Computed properties of YScIn2N4 (P2/m)

This crystal was modelled from YScAl2N4 (P2/m; itself made from ScN by substitution) by replacing Al by In.

Method
VASP relaxed the cell in LDA, with PBE PAW potentials (N, Sc_sv, Y_sv, In_d), a 520 eV cutoff, Gaussian smearing of 0.1 eV. That geometry also served for the hybrid PBEsol0 (VASP). A copy was also relaxed with the machine-learned potential PET-OMat-S.

Computing times, on virtual CPUs of a shared server
Method | k-points | One run
LDA (VASP) | 5×8×5 | 2.6 min on 1 CPU
r2SCAN (VASP) | 5×8×5 | 4.7 min on 2 CPUs
PBEsol0 (VASP) | 3×5×3 | 5.5 min on 8 CPUs
PET-OMat-S | n/a | under 1 s on 1 CPU
One run is the wall time to compute the 8-atom cell from scratch, at fixed geometry with those k-points, plus any analysis of its bands, orbitals and charges, which differs between methods.

The PBEsol0 k-mesh misses a band edge, which was reached by a step of 0.11 eV along the LDA bands.

Structure
The crystal is monoclinic (P2/m). Its primitive cell in fractional coordinates:
a, b, c = 5.552, 3.309, 5.728 Å; α, β, γ = 90°, 110.09°, 90°
N 0.2464 0 0.7579
N 0.7536 0 0.2421
N 0.2427 0.5 0.2395
N 0.7573 0.5 0.7605
In 0.5 0 0.5
In 0.5 0.5 0
Sc 0 0 0
Y 0 0.5 0.5

Y has 6 N at 2.32 to 2.33 Å; Sc has 6 N at 2.26 to 2.27 Å; In has 6 N at 2.30 to 2.37 Å.

Properties
Property | LDA | PBEsol0 | PET-OMat-S
Band gap (eV) | 1.82 | 3.74 | n/a
Formation energy (eV/atom) | −1.088 | n/a | −0.785
Volume per atom (Å³) | 12.36 | n/a | 13.08
Bulk modulus (GPa) | 196 | n/a | 161
Shear modulus (GPa) | 104 | n/a | 85

In LDA the gap is indirect; the valence edge is mainly N p.

Stability
At 0 K, PET-OMat-S finds no imaginary vibration in a supercell of 16 atoms.